Relaxed structures: PtPdSe4

A uniaxial stress strained PtPdSe4 along [001]. Positive strain is tensile. Indices refer to the conventional cell of the ordered crystal (P21/c). The atoms and the rest of the lattice relaxed, so that the only stress is the imposed one.

PtPdSe4 (P21/c), relaxed in rev-vdW-DF2 (VASP):
{"group": "P2_1/c", "cell": {"a": 7.809, "b": 5.784, "c": 5.921, "beta": 91.11}, "sites": [["Pd", "2d", 0.5, 0, 0.5], ["Pt", "2a", 0, 0, 0], ["Se", "4e", 0.097, 0.1132, 0.3816], ["Se", "4e", 0.4044, 0.6115, 0.3786]]}

PtPdSe4 (P21/c), -2% uniaxial strain along [001], relaxed in rev-vdW-DF2 (VASP):
{"group": "P2_1/c", "cell": {"a": 7.914, "b": 5.789, "c": 5.802, "beta": 90.67}, "sites": [["Pd", "2d", 0.5, 0, 0.5], ["Pt", "2a", 0, 0, 0], ["Se", "4e", 0.0982, 0.1127, 0.3839], ["Se", "4e", 0.4028, 0.6111, 0.3822]]}

PtPdSe4 (P21/c), -1% uniaxial strain along [001], relaxed in rev-vdW-DF2 (VASP):
{"group": "P2_1/c", "cell": {"a": 7.86, "b": 5.787, "c": 5.861, "beta": 90.9}, "sites": [["Pd", "2d", 0.5, 0, 0.5], ["Pt", "2a", 0, 0, 0], ["Se", "4e", 0.0976, 0.113, 0.3828], ["Se", "4e", 0.4036, 0.6113, 0.3803]]}

PtPdSe4 (P21/c), +1% uniaxial strain along [001], relaxed in rev-vdW-DF2 (VASP):
{"group": "P2_1/c", "cell": {"a": 7.753, "b": 5.782, "c": 5.977, "beta": 91.5}, "sites": [["Pd", "2d", 0.5, 0, 0.5], ["Pt", "2a", 0, 0, 0], ["Se", "4e", 0.0966, 0.1134, 0.3811], ["Se", "4e", 0.4051, 0.6115, 0.3766]]}

PtPdSe4 (P21/c), +2% uniaxial strain along [001], relaxed in rev-vdW-DF2 (VASP):
{"group": "P2_1/c", "cell": {"a": 7.605, "b": 5.797, "c": 6.033, "beta": 91.46}, "sites": [["Pd", "2d", 0.5, 0, 0.5], ["Pt", "2a", 0, 0, 0], ["Se", "4e", 0.097, 0.1139, 0.38], ["Se", "4e", 0.4048, 0.6118, 0.3762]]}

PtPdSe4 (P21/c), +2% uniaxial strain along [001], other dimensions held, relaxed in rev-vdW-DF2 (VASP):
{"group": "P2_1/c", "cell": {"a": 7.805, "b": 5.784, "c": 6.039, "beta": 91.12}, "sites": [["Pd", "2d", 0.5, 0, 0.5], ["Pt", "2a", 0, 0, 0], ["Se", "4e", 0.0945, 0.1138, 0.3788], ["Se", "4e", 0.4071, 0.6118, 0.3762]]}
